Relaxed structures from a DFT study of Re on Al's site in AlN (P63mc)

They can include metastable forms and reference structures, such as a clean host or a free molecule. Learned potentials proposed many of the starting structures, and made any amorphous part.

A periodic cell (Al31N32Re, charge +1, atomic moments summing to 2.6 μB), relaxed in r2SCAN:
64
Lattice="7.7677 2.6908 -4.9791 -1.5535 8.0724 -4.9791 7.7677 2.6908 4.9791" pbc="T T T"
N 4.661 9.875 -8.052
N 7.773 9.858 -8.039
Al 3.113 8.967 -7.461
Al 6.21 8.974 -7.457
N 4.646 6.286 -5.567
N 7.72 6.406 -5.596
N 3.14 8.972 -5.565
N 6.208 8.986 -5.564
N 9.322 8.978 -5.565
N 10.867 11.653 -5.565
Re 7.815 4.458 -5.086
Al 4.599 4.515 -4.953
Al 3.099 7.18 -4.976
Al 6.156 7.212 -4.953
Al 9.34 7.206 -4.96
Al 4.671 9.874 -4.973
Al 7.766 9.857 -4.976
Al 10.87 9.868 -4.967
Al 12.411 12.525 -4.96
N 1.552 4.485 -3.074
N 4.652 4.489 -3.062
N 7.786 4.473 -3.055
N 10.884 4.483 -3.06
N 3.104 7.177 -3.078
N 6.205 7.18 -3.062
N 9.313 7.17 -3.073
N 12.408 7.185 -3.088
N 4.659 9.867 -3.074
N 7.77 9.85 -3.08
N 10.868 9.869 -3.071
N 13.963 9.878 -3.089
Al 3.101 3.584 -2.481
Al 6.188 3.58 -2.47
Al 9.358 3.566 -2.456
Al 1.565 6.276 -2.479
Al 4.651 6.283 -2.478
Al 7.76 6.304 -2.471
Al 10.867 6.279 -2.477
Al 3.115 8.96 -2.479
Al 6.214 8.976 -2.481
Al 9.326 8.963 -2.481
Al 12.418 8.974 -2.486
N 1.722 0.799 -0.604
N 3.097 3.581 -0.581
N 6.214 3.602 -0.568
N 9.316 3.59 -0.56
N 4.649 6.285 -0.587
N 7.755 6.269 -0.57
N 10.855 6.274 -0.584
N 13.847 6.255 -0.616
N 9.335 8.939 -0.586
N 6.214 8.98 -0.581
Al 3.184 1.805 0.034
Al 4.647 4.501 -0.003
Al 7.766 4.484 0.034
Al 10.881 4.489 0.003
Al 6.193 7.177 -0.004
Al 9.318 7.162 0.006
Al 7.797 9.793 0.034
N 10.889 4.49 1.899
N 7.774 4.48 2.001
Al 9.376 3.555 2.447
Al 6.164 3.578 2.456
Al 7.751 6.325 2.454

A periodic cell (Al31N32Re, charge +3, atomic moments summing to 0.9 μB), relaxed in r2SCAN:
64
Lattice="7.7677 2.6908 -4.9791 -1.5535 8.0724 -4.9791 7.7677 2.6908 4.9791" pbc="T T T"
N 7.767 9.869 -8.051
N 4.66 9.865 -8.042
Al 6.216 8.97 -7.454
N 4.668 6.273 -5.563
N 3.109 8.963 -5.562
N 6.218 8.974 -5.563
N 9.317 8.975 -5.565
N 10.867 11.66 -5.564
N 7.797 6.294 -5.549
Re 7.752 4.493 -5.046
Al 3.101 7.178 -4.963
Al 4.663 9.861 -4.979
Al 7.768 9.86 -4.97
Al 10.869 9.868 -4.968
Al 4.568 4.524 -4.942
Al 6.135 7.234 -4.942
Al 9.406 7.235 -4.934
Al 12.418 12.453 -4.934
N 1.554 4.488 -3.074
N 4.655 4.485 -3.071
N 7.759 4.488 -3.142
N 10.872 4.483 -3.071
N 3.11 7.174 -3.072
N 6.211 7.178 -3.072
N 9.321 7.175 -3.063
N 12.419 7.177 -3.068
N 4.658 9.863 -3.073
N 7.767 9.861 -3.07
N 10.875 9.866 -3.073
N 13.976 9.872 -3.068
Al 3.098 3.582 -2.481
Al 9.384 3.551 -2.451
Al 1.567 6.28 -2.481
Al 4.651 6.284 -2.47
Al 10.873 6.275 -2.474
Al 3.112 8.956 -2.481
Al 6.214 8.978 -2.481
Al 9.329 8.981 -2.479
Al 12.42 8.973 -2.489
Al 10.868 11.646 -2.479
Al 6.137 3.551 -2.447
Al 7.76 6.361 -2.448
N 1.555 0.897 -0.609
N 3.111 3.589 -0.581
N 6.22 3.593 -0.575
N 9.313 3.592 -0.574
N 13.98 6.246 -0.566
N 4.655 6.282 -0.579
N 7.765 6.269 -0.576
N 10.872 6.272 -0.583
N 6.215 8.965 -0.582
N 9.327 8.97 -0.584
Al 3.185 1.829 0.036
Al 4.661 4.502 0.006
Al 7.768 4.484 0.012
Al 10.88 4.487 0.009
Al 6.199 7.166 0.006
Al 9.326 7.175 0
Al 7.776 9.78 0.036
N 10.878 4.487 1.909
N 7.759 4.488 1.956
Al 6.183 3.572 2.387
Al 9.344 3.574 2.398
Al 7.766 6.312 2.388

A periodic cell (Al31N32Re, charge -2), relaxed in r2SCAN:
64
Lattice="7.7677 2.6908 -4.9791 -1.5535 8.0724 -4.9791 7.7677 2.6908 4.9791" pbc="T T T"
N 4.654 9.808 -8.033
N 7.811 9.804 -8.035
Al 6.233 8.936 -7.455
N 7.778 6.3 -5.687
N 4.661 6.271 -5.557
N 3.103 8.945 -5.558
N 6.228 8.94 -5.562
N 9.359 8.922 -5.56
N 10.927 11.641 -5.558
Al 4.746 4.472 -4.977
Al 6.263 7.098 -4.979
Al 9.298 7.085 -4.971
Al -0.019 7.226 -4.974
Al 3.111 7.165 -4.966
Al 4.663 9.825 -4.973
Al 7.801 9.814 -4.976
Al 10.896 9.847 -4.973
Al 12.489 12.612 -4.969
Re 7.781 4.467 -4.32
N 1.577 4.46 -3.094
N 4.63 4.466 -3.058
N 10.947 4.467 -3.059
N 3.126 7.158 -3.063
N 6.209 7.201 -3.059
N 9.362 7.198 -3.057
N 12.432 7.179 -3.092
N 4.69 9.848 -3.094
N 7.785 9.837 -3.092
N 10.888 9.85 -3.074
N 13.974 9.85 -3.092
Al 6.148 3.52 -2.457
Al 9.432 3.518 -2.458
Al 3.094 3.558 -2.481
Al 1.586 6.225 -2.474
Al 4.681 6.26 -2.482
Al 10.906 6.268 -2.477
Al 7.787 6.361 -2.458
Al 3.165 8.958 -2.473
Al 6.228 8.985 -2.478
Al 9.338 8.978 -2.474
Al 12.44 8.954 -2.477
Al 10.868 11.628 -2.474
N 7.79 4.466 -2.431
N 1.601 0.863 -0.709
N 13.96 6.248 -0.707
N 6.162 3.529 -0.556
N 9.421 3.523 -0.556
N 3.113 3.566 -0.586
N 4.683 6.258 -0.587
N 7.785 6.343 -0.557
N 10.901 6.273 -0.585
N 6.23 8.966 -0.585
N 9.332 8.975 -0.579
Al 7.79 4.465 -0.178
Al 3.05 1.774 0.002
Al 4.649 4.462 0.009
Al 10.93 4.474 0.002
Al 6.221 7.186 0.008
Al 9.351 7.184 0.006
N 7.782 4.468 1.765
N 10.904 4.475 1.885
Al 6.255 3.595 2.434
Al 9.308 3.59 2.431
Al 7.776 6.228 2.432

A periodic cell (Al31N32Re, charge -2, atomic moments summing to 1.5 μB), relaxed in r2SCAN:
64
Lattice="7.7677 2.6908 -4.9791 -1.5535 8.0724 -4.9791 7.7677 2.6908 4.9791" pbc="T T T"
N 4.662 9.831 -8.036
N 7.811 9.818 -8.03
Al 6.23 8.948 -7.454
Al 3.114 8.949 -7.448
N 7.738 6.337 -5.72
N 4.646 6.279 -5.565
N 3.124 8.948 -5.553
N 6.23 8.945 -5.558
N 9.357 8.918 -5.552
N 10.933 11.646 -5.551
Al 4.724 4.487 -4.967
Al 6.238 7.107 -4.968
Al 9.283 7.073 -4.971
Al 0.003 7.192 -4.967
Al 3.107 7.167 -4.964
Al 4.672 9.836 -4.977
Al 7.803 9.808 -4.956
Al 10.892 9.85 -4.966
Al 12.496 12.635 -4.968
Re 7.746 4.493 -4.488
N 1.576 4.462 -3.091
N 10.933 4.463 -3.051
N 3.119 7.163 -3.06
N 9.342 7.178 -3.058
N 12.415 7.183 -3.106
N 4.686 9.848 -3.094
N 7.784 9.833 -3.073
N 10.879 9.855 -3.068
N 13.962 9.864 -3.106
N 4.632 4.472 -3.049
N 6.206 7.194 -3.05
Al 3.1 3.561 -2.472
Al 6.198 3.561 -2.48
N 7.861 4.423 -2.479
Al 1.583 6.227 -2.467
Al 4.674 6.264 -2.481
Al 7.775 6.292 -2.478
Al 10.894 6.266 -2.474
Al 3.162 8.961 -2.465
Al 6.228 8.978 -2.475
Al 9.334 8.961 -2.469
Al 12.435 8.958 -2.483
Al 9.44 3.513 -2.403
N 1.678 0.821 -0.668
N 13.909 6.266 -0.741
N 6.17 3.542 -0.558
N 3.107 3.561 -0.582
N 4.673 6.264 -0.591
N 7.779 6.329 -0.557
N 10.897 6.268 -0.578
N 6.231 8.971 -0.586
N 9.34 8.953 -0.575
N 9.436 3.516 -0.513
Al 7.799 4.459 -0.163
Al 3.093 1.772 0.013
Al 4.646 4.469 -0.005
Al 10.939 4.475 0.025
Al 6.215 7.186 -0.005
Al 9.346 7.17 0.005
N 7.792 4.465 1.786
N 10.906 4.476 1.907
Al 6.238 3.602 2.407
Al 7.762 6.241 2.407
Al 9.322 3.581 2.462

A periodic cell (Al31N32Re, charge -2, atomic moments summing to 3.1 μB), relaxed in r2SCAN:
64
Lattice="7.7677 2.6908 -4.9791 -1.5535 8.0724 -4.9791 7.7677 2.6908 4.9791" pbc="T T T"
N 4.66 9.839 -8.02
N 7.808 9.81 -8.011
Al 3.106 8.954 -7.444
Al 6.226 8.951 -7.447
N 7.751 6.4 -5.668
N 4.651 6.277 -5.554
N 6.213 8.96 -5.559
N 9.367 8.926 -5.544
N 3.118 8.958 -5.545
N 10.929 11.631 -5.544
Al 4.693 4.476 -4.979
Al 6.232 7.141 -4.979
Al 9.302 7.08 -4.952
Al -0.016 7.19 -4.951
Al 3.102 7.172 -4.961
Al 4.664 9.84 -4.96
Al 7.798 9.817 -4.997
Al 10.894 9.848 -4.961
Al 12.495 12.611 -4.952
Re 8.002 4.342 -4.643
N 1.582 4.463 -3.079
N 4.663 4.467 -3.07
N 3.13 7.155 -3.059
N 6.225 7.172 -3.07
N 12.418 7.183 -3.085
N 4.687 9.842 -3.079
N 7.782 9.82 -3.115
N 10.88 9.857 -3.059
N 13.963 9.861 -3.085
N 10.938 4.468 -3.032
N 9.338 7.179 -3.041
N 7.728 4.5 -2.585
Al 3.116 3.563 -2.486
Al 9.35 3.564 -2.485
Al 1.588 6.234 -2.453
Al 4.687 6.256 -2.482
Al 10.89 6.267 -2.467
Al 3.157 8.951 -2.453
Al 6.233 8.964 -2.486
Al 9.328 8.967 -2.465
Al 12.431 8.96 -2.47
Al 6.182 3.549 -2.428
Al 7.779 6.315 -2.428
N 1.763 0.769 -0.793
N 13.862 6.222 -0.688
N 9.386 3.543 -0.557
N 3.13 3.575 -0.595
N 4.678 6.261 -0.586
N 10.875 6.274 -0.58
N 6.23 8.946 -0.595
N 9.331 8.956 -0.566
N 6.175 3.548 -0.528
N 7.776 6.323 -0.528
Al 7.781 4.471 -0.103
Al 3.081 1.79 0.029
Al 4.652 4.474 0.015
Al 10.927 4.473 -0.018
Al 6.213 7.179 0.015
Al 9.339 7.177 0.02
N 7.777 4.473 1.83
N 10.916 4.485 1.864
Al 9.343 3.568 2.373
Al 6.228 3.587 2.462
Al 7.769 6.257 2.461

A periodic cell (Al31N32Re, charge -4, atomic moments summing to 1.3 μB), relaxed in r2SCAN:
64
Lattice="7.7677 2.6908 -4.9791 -1.5535 8.0724 -4.9791 7.7677 2.6908 4.9791" pbc="T T T"
N 4.644 9.787 -7.989
N 7.826 9.769 -7.983
Al 3.085 8.947 -7.417
Al 6.231 8.93 -7.43
N 7.767 6.372 -5.769
N 4.642 6.282 -5.557
N 6.219 8.921 -5.545
N 9.38 8.892 -5.529
N 3.072 8.953 -5.525
N 10.965 11.638 -5.529
Al 4.651 9.82 -4.983
Al 7.809 9.795 -4.997
Al 10.897 9.847 -4.951
Al 4.798 4.486 -4.947
Al 6.276 7.046 -4.947
Al 9.271 7.009 -4.924
Al 3.093 7.176 -4.946
Al -0.076 7.298 -4.921
Al 12.543 12.676 -4.923
Re 7.803 4.454 -4.42
N 1.591 4.457 -3.107
N 12.417 7.192 -3.111
N 4.697 9.838 -3.107
N 7.785 9.822 -3.117
N 10.875 9.859 -3.051
N 13.955 9.857 -3.111
N 4.619 4.466 -3.031
N 10.981 4.472 -3.005
N 3.131 7.155 -3.041
N 6.204 7.21 -3.032
N 9.374 7.218 -3.011
Al 3.094 3.549 -2.473
Al 6.211 3.548 -2.51
Al 9.379 3.547 -2.517
Al 4.689 6.255 -2.471
Al 7.794 6.29 -2.508
Al 10.91 6.273 -2.452
Al 6.235 8.989 -2.474
Al 12.434 8.959 -2.475
Al 1.596 6.205 -2.439
Al 3.186 8.959 -2.44
Al 9.322 8.989 -2.438
N 7.792 4.464 -2.334
N 1.66 0.829 -0.818
N 13.895 6.223 -0.792
N 6.137 3.514 -0.555
N 9.457 3.502 -0.554
N 3.108 3.562 -0.586
N 4.68 6.26 -0.582
N 10.913 6.288 -0.567
N 7.787 6.372 -0.554
N 6.231 8.97 -0.587
N 9.31 8.997 -0.546
Al 7.793 4.463 -0.284
Al 4.643 4.455 -0.008
Al 10.951 4.475 -0.018
Al 6.224 7.195 -0.008
Al 9.351 7.197 -0.003
Al 2.96 1.786 0.057
N 7.781 4.471 1.713
N 10.917 4.481 1.862
Al 6.248 3.595 2.378
Al 9.314 3.585 2.36
Al 7.772 6.236 2.379

A periodic cell (Al77N78Re, charge +4), relaxed in r2SCAN:
156
Lattice="10.8748 2.6908 4.9791 6.2141 5.3816 -9.9581 -1.5535 8.0724 9.9581" pbc="T T T"
Al 7.881 6.213 -7.41
N 4.674 6.285 -5.574
N 7.759 6.283 -5.569
N 10.866 6.279 -5.558
Al 4.674 4.48 -4.959
Al 12.412 7.168 -4.963
Al 7.767 4.476 -4.95
Al 6.217 7.175 -4.947
Al 9.327 7.178 -4.949
N 4.669 4.492 -3.071
N 7.771 4.489 -3.06
N 6.218 7.175 -3.07
N 9.322 7.173 -3.061
N 12.43 7.176 -3.065
N 15.539 7.176 -3.086
N 7.767 9.86 -3.073
N 10.875 9.866 -3.08
N 13.984 9.867 -3.088
Al 3.128 3.598 -2.501
Al 6.219 3.585 -2.485
Al 4.666 6.284 -2.476
Al 7.768 6.281 -2.472
Al 10.873 6.28 -2.473
Al 13.965 6.261 -2.476
Al 6.219 8.965 -2.476
Al 9.323 8.97 -2.481
Al 12.402 8.965 -2.475
Al 15.424 8.905 -2.436
N 1.525 0.914 -0.586
N 3.109 3.589 -0.593
N 6.21 3.582 -0.584
N 4.656 6.284 -0.582
N 7.763 6.281 -0.574
N 10.88 6.285 -0.553
N 13.995 6.285 -0.583
N 6.217 8.973 -0.582
N 9.328 8.974 -0.584
N 12.441 8.976 -0.586
N 4.66 11.659 -0.593
N 7.778 11.661 -0.594
N 10.879 11.658 -0.59
N 13.987 11.657 -0.585
Al 3.232 1.847 0.031
Al 4.685 4.504 0.004
Al 7.752 4.49 -0.014
Al 10.878 4.483 -0.044
Al 1.661 4.564 0.03
Al 3.115 7.194 0.004
Al 6.21 7.181 0.007
Al 9.308 7.189 -0.013
Al 12.448 7.19 -0.011
Al 4.66 9.836 0.007
Al 7.777 9.852 0.004
Al 10.88 9.871 0.004
Al 13.981 9.876 0.02
Al 6.229 12.423 0.033
Al 9.338 12.546 0.008
Al 12.426 12.55 0.007
N 0.001 1.793 1.772
N 3.107 1.794 1.893
N 1.554 4.481 1.892
N 4.652 4.481 1.9
N 7.756 4.49 1.909
N 10.877 4.483 1.925
N 3.107 7.176 1.899
N 6.208 7.18 1.905
N 9.312 7.183 1.91
N 12.443 7.184 1.909
N 4.66 9.875 1.9
N 7.765 9.871 1.902
N 10.876 9.868 1.904
N 13.989 9.866 1.907
N 15.54 12.547 1.907
N 6.212 12.559 1.894
N 9.319 12.559 1.903
N 12.428 12.552 1.905
Al 9.296 3.571 2.313
Al 10.877 6.309 2.313
Al 3.118 3.593 2.515
Al 6.198 3.579 2.482
Al 1.563 6.303 2.502
Al 4.658 6.281 2.491
Al 7.749 6.29 2.475
Al 3.112 8.968 2.494
Al 6.213 8.973 2.493
Al 9.321 8.99 2.484
Al 12.431 8.991 2.485
Al 4.663 11.644 2.519
Al 7.79 11.646 2.508
Al 10.875 11.66 2.496
Al 13.979 11.659 2.495
Al 9.346 14.337 2.508
Al 12.416 14.335 2.484
N 0.002 3.573 4.383
N 3.102 3.578 4.395
N 6.207 3.578 4.385
N 9.35 3.604 4.393
N 10.875 6.245 4.393
N 1.558 6.265 4.391
N 4.66 6.271 4.388
N 7.764 6.279 4.383
N 3.117 8.966 4.391
N 6.22 8.974 4.391
N 9.323 8.981 4.389
N 12.421 8.98 4.388
N 4.665 11.664 4.399
N 7.764 11.671 4.398
N 10.864 11.664 4.398
N 13.975 11.669 4.393
N 12.415 14.353 4.389
Re 10.875 4.484 4.917
Al 1.564 4.481 4.999
Al 4.642 4.487 4.986
Al 7.644 4.54 5.009
Al 3.111 7.173 4.98
Al 6.184 7.193 4.981
Al 9.21 7.254 5.008
Al 1.58 9.87 4.964
Al 4.666 9.864 4.986
Al 7.755 9.885 4.989
Al 10.872 9.884 4.992
Al 12.414 12.542 4.987
Al 9.318 12.559 5.003
Al 13.968 15.114 5.01
N 0.002 7.16 6.886
N 3.109 7.173 6.878
N 6.22 7.172 6.875
N 9.319 7.172 6.871
N 1.567 9.874 6.885
N 4.665 9.868 6.883
N 7.769 9.868 6.888
N 10.876 9.863 6.891
N 9.323 12.557 6.91
N 12.429 12.556 6.887
Al 0.029 8.953 7.293
Al 1.572 6.266 7.462
Al 4.662 6.278 7.472
Al 7.751 6.287 7.494
Al 10.874 6.407 7.522
Al 3.128 8.96 7.459
Al 6.213 8.967 7.469
Al 9.316 8.993 7.48
Al 7.765 11.66 7.483
Al 10.879 11.658 7.48
N 3.113 8.959 9.363
N 6.217 8.959 9.369
N 9.326 8.955 9.374
N 7.765 11.653 9.403
N 10.886 11.654 9.401
Al 7.766 9.841 9.944
Al 10.883 9.843 9.946
Al 9.314 7.167 9.977
Al 4.68 9.861 9.956
N 4.659 9.864 11.857
N 7.769 9.85 11.866
Al 9.324 8.947 12.437

A periodic cell (Al77N78Re, charge +2, atomic moments summing to 1.8 μB), relaxed in r2SCAN:
156
Lattice="10.8748 2.6908 4.9791 6.2141 5.3816 -9.9581 -1.5535 8.0724 9.9581" pbc="T T T"
Al 7.809 6.254 -7.443
N 4.669 6.281 -5.568
N 7.762 6.281 -5.566
N 10.869 6.277 -5.554
Al 4.666 4.483 -4.964
Al 7.766 4.484 -4.957
Al 6.215 7.174 -4.954
Al 9.321 7.175 -4.957
Al 12.417 7.169 -4.959
N 4.665 4.487 -3.068
N 7.773 4.483 -3.06
N 6.218 7.174 -3.065
N 9.326 7.17 -3.06
N 12.427 7.173 -3.06
N 15.534 7.172 -3.071
N 7.77 9.86 -3.069
N 10.875 9.865 -3.069
N 13.98 9.867 -3.072
Al 3.118 3.592 -2.488
Al 6.217 3.586 -2.48
Al 4.664 6.28 -2.476
Al 7.771 6.277 -2.475
Al 10.876 6.273 -2.467
Al 13.973 6.269 -2.473
Al 15.494 8.945 -2.465
Al 6.217 8.966 -2.476
Al 9.324 8.966 -2.479
Al 12.418 8.965 -2.473
N 1.615 0.862 -0.604
N 3.108 3.586 -0.582
N 6.214 3.581 -0.579
N 4.66 6.28 -0.578
N 7.767 6.279 -0.576
N 10.879 6.275 -0.554
N 13.988 6.28 -0.579
N 6.217 8.97 -0.577
N 9.329 8.968 -0.58
N 12.434 8.972 -0.58
N 4.66 11.662 -0.582
N 7.78 11.651 -0.584
N 10.88 11.658 -0.581
N 13.986 11.657 -0.579
Al 3.188 1.818 0.031
Al 1.616 4.54 0.029
Al 4.674 4.492 0.009
Al 7.758 4.488 -0.001
Al 10.878 4.481 0.006
Al 3.115 7.188 0.011
Al 6.214 7.176 0.011
Al 9.315 7.181 0.001
Al 12.441 7.183 0.001
Al 4.662 9.852 0.011
Al 7.776 9.854 0.011
Al 10.879 9.868 0.013
Al 13.984 9.868 0.015
Al 6.232 12.476 0.031
Al 9.334 12.548 0.014
Al 12.43 12.552 0.013
N -0.001 1.794 1.861
N 3.11 1.794 1.909
N 1.555 4.486 1.906
N 4.655 4.485 1.906
N 7.755 4.489 1.905
N 3.108 7.176 1.908
N 6.211 7.177 1.91
N 9.31 7.183 1.907
N 12.44 7.183 1.906
N 4.66 9.868 1.908
N 7.764 9.868 1.91
N 10.875 9.864 1.913
N 13.988 9.867 1.91
N 6.214 12.555 1.909
N 9.32 12.556 1.912
N 12.427 12.551 1.912
N 15.54 12.553 1.911
N 10.876 4.484 1.974
Al 9.285 3.566 2.413
Al 10.876 6.32 2.413
Al 3.111 3.591 2.51
Al 6.201 3.584 2.495
Al 1.559 6.29 2.506
Al 4.659 6.28 2.501
Al 7.757 6.284 2.492
Al 3.109 8.968 2.502
Al 6.213 8.97 2.502
Al 9.317 8.981 2.496
Al 12.434 8.982 2.493
Al 4.66 11.651 2.512
Al 7.777 11.654 2.509
Al 10.874 11.658 2.501
Al 13.983 11.66 2.499
Al 9.332 14.343 2.508
Al 12.421 14.338 2.494
N 0 3.578 4.389
N 3.102 3.582 4.4
N 6.2 3.58 4.396
N 9.261 3.552 4.375
N 1.559 6.272 4.399
N 4.662 6.274 4.399
N 7.768 6.277 4.398
N 10.875 6.348 4.375
N 3.112 8.966 4.399
N 6.217 8.972 4.402
N 9.317 8.984 4.398
N 12.429 8.985 4.396
N 4.663 11.662 4.402
N 7.765 11.667 4.404
N 10.868 11.66 4.402
N 13.979 11.667 4.4
N 12.414 14.343 4.397
Re 10.875 4.483 4.861
Al 1.555 4.481 4.994
Al 4.646 4.484 4.993
Al 7.688 4.509 5.01
Al 3.111 7.174 4.989
Al 6.2 7.183 4.989
Al 9.258 7.23 5.01
Al 1.569 9.868 4.978
Al 4.663 9.865 4.99
Al 7.759 9.88 4.996
Al 10.872 9.876 4.997
Al 12.418 12.545 4.995
Al 9.319 12.558 5.001
Al 13.963 15.166 5.01
N 0.004 7.161 6.885
N 3.109 7.174 6.888
N 6.217 7.173 6.886
N 9.32 7.178 6.887
N 1.569 9.87 6.884
N 4.668 9.867 6.888
N 7.77 9.869 6.896
N 10.877 9.867 6.896
N 9.324 12.554 6.904
N 12.427 12.553 6.895
Al 0.039 8.948 7.392
Al 1.565 6.267 7.473
Al 4.662 6.277 7.479
Al 7.761 6.282 7.489
Al 10.875 6.326 7.493
Al 3.124 8.965 7.471
Al 6.217 8.967 7.478
Al 9.321 8.981 7.485
Al 7.771 11.661 7.491
Al 10.875 11.66 7.49
N 3.121 8.961 9.373
N 6.218 8.962 9.377
N 9.326 8.962 9.38
N 7.77 11.657 9.405
N 10.877 11.657 9.403
Al 9.32 7.17 9.973
Al 7.77 9.85 9.958
Al 4.675 9.861 9.968
Al 10.881 9.851 9.959
N 4.661 9.866 11.869
N 7.767 9.852 11.864
Al 9.324 8.959 12.45

A periodic cell (Al77N78Re), relaxed in r2SCAN:
156
Lattice="10.8748 2.6908 4.9791 6.2141 5.3816 -9.9581 -1.5535 8.0724 9.9581" pbc="T T T"
Al 7.754 6.288 -7.494
N 4.664 6.281 -5.578
N 7.762 6.282 -5.576
N 10.872 6.274 -5.548
Al 4.661 4.491 -4.973
Al 7.765 4.493 -4.97
Al 6.213 7.177 -4.981
Al 9.315 7.172 -4.972
Al 12.421 7.172 -4.959
N 4.661 4.488 -3.069
N 7.77 4.487 -3.065
N 6.214 7.177 -3.076
N 9.321 7.171 -3.066
N 12.425 7.173 -3.057
N 15.533 7.161 -3.055
N 7.766 9.86 -3.074
N 10.87 9.867 -3.063
N 13.967 9.869 -3.054
Al 3.108 3.588 -2.478
Al 6.214 3.589 -2.482
Al 4.664 6.28 -2.48
Al 7.763 6.281 -2.481
Al 10.872 6.274 -2.467
Al 13.978 6.275 -2.47
Al 6.214 8.967 -2.479
Al 9.319 8.966 -2.479
Al 12.421 8.968 -2.467
Al 15.549 8.977 -2.517
N 3.106 3.587 -0.573
N 6.216 3.587 -0.58
N 4.664 6.281 -0.577
N 7.765 6.28 -0.583
N 10.875 6.269 -0.557
N 13.983 6.278 -0.577
N 6.216 8.968 -0.576
N 9.325 8.961 -0.58
N 12.428 8.968 -0.573
N 7.788 11.634 -0.578
N 4.663 11.666 -0.571
N 10.879 11.654 -0.573
N 13.981 11.661 -0.572
Al 3.17 1.797 0.044
Al 1.587 4.535 0.041
Al 4.666 4.487 0.013
Al 7.763 4.49 0.009
Al 3.118 7.189 0.015
Al 6.216 7.175 0.015
Al 9.316 7.174 0.009
Al 12.435 7.177 0.011
Al 4.665 9.865 0.016
Al 7.777 9.852 0.016
Al 10.875 9.861 0.015
Al 13.988 9.865 0.005
Al 6.245 12.505 0.043
Al 9.328 12.553 0.016
Al 12.429 12.554 0.017
Al 10.876 4.483 0.051
N 0 1.794 1.841
N 3.122 1.798 1.926
N 1.562 4.495 1.923
N 4.658 4.488 1.912
N 7.753 4.491 1.9
N 3.11 7.179 1.914
N 6.215 7.176 1.916
N 9.308 7.183 1.901
N 12.442 7.184 1.901
N 4.662 9.865 1.915
N 7.767 9.866 1.915
N 10.874 9.862 1.916
N 13.989 9.868 1.907
N 6.218 12.545 1.925
N 9.322 12.556 1.916
N 12.427 12.55 1.915
N 15.539 12.557 1.911
N 10.877 4.483 1.999
Al 3.108 3.59 2.511
Al 6.207 3.589 2.507
Al 9.276 3.56 2.491
Al 1.556 6.285 2.51
Al 4.661 6.28 2.506
Al 7.77 6.277 2.504
Al 10.876 6.33 2.49
Al 3.109 8.97 2.506
Al 6.215 8.969 2.506
Al 9.317 8.972 2.509
Al 12.436 8.975 2.502
Al 4.662 11.658 2.513
Al 7.772 11.659 2.513
Al 10.874 11.656 2.506
Al 13.985 11.661 2.5
Al 9.328 14.347 2.514
Al 12.429 14.341 2.509
N 9.145 3.486 4.368
N -0.003 3.584 4.379
N 3.1 3.587 4.407
N 6.18 3.585 4.406
N 1.555 6.28 4.405
N 4.657 6.28 4.406
N 7.768 6.276 4.408
N 10.875 6.48 4.368
N 3.109 8.969 4.403
N 6.214 8.971 4.407
N 9.305 8.995 4.407
N 12.443 8.999 4.402
N 4.661 11.659 4.409
N 7.764 11.668 4.41
N 10.868 11.657 4.406
N 13.986 11.668 4.403
N 12.409 14.325 4.408
Re 10.875 4.483 4.589
Al 1.545 4.48 4.983
Al 4.642 4.486 4.998
Al 7.707 4.487 5.023
Al 3.105 7.177 4.997
Al 6.208 7.178 4.996
Al 9.287 7.223 5.022
Al 1.561 9.871 4.99
Al 4.66 9.867 4.995
Al 7.758 9.882 5.001
Al 10.873 9.869 4.997
Al 12.419 12.541 4.998
Al 9.319 12.556 5
Al 13.956 15.194 5.022
N 0.004 7.159 6.882
N 3.107 7.177 6.897
N 6.211 7.176 6.894
N 9.309 7.184 6.902
N 1.571 9.873 6.881
N 4.666 9.867 6.891
N 7.767 9.873 6.902
N 10.875 9.868 6.899
N 9.321 12.556 6.901
N 12.424 12.551 6.901
Al 10.873 6.262 7.44
Al 1.557 6.268 7.482
Al 4.66 6.277 7.488
Al 7.763 6.28 7.492
Al 0.05 8.942 7.47
Al 3.117 8.971 7.486
Al 6.215 8.97 7.485
Al 9.321 8.972 7.489
Al 7.769 11.666 7.494
Al 10.87 11.66 7.496
N 0.179 8.87 9.347
N 3.142 8.966 9.384
N 6.224 8.966 9.382
N 9.325 8.968 9.381
N 7.774 11.663 9.403
N 10.87 11.662 9.404
Al 9.325 7.172 9.965
Al 4.681 9.866 9.976
Al 7.774 9.857 9.969
Al 10.876 9.858 9.971
N 7.768 9.849 11.861
N 4.667 9.867 11.877
Al 9.324 8.97 12.46
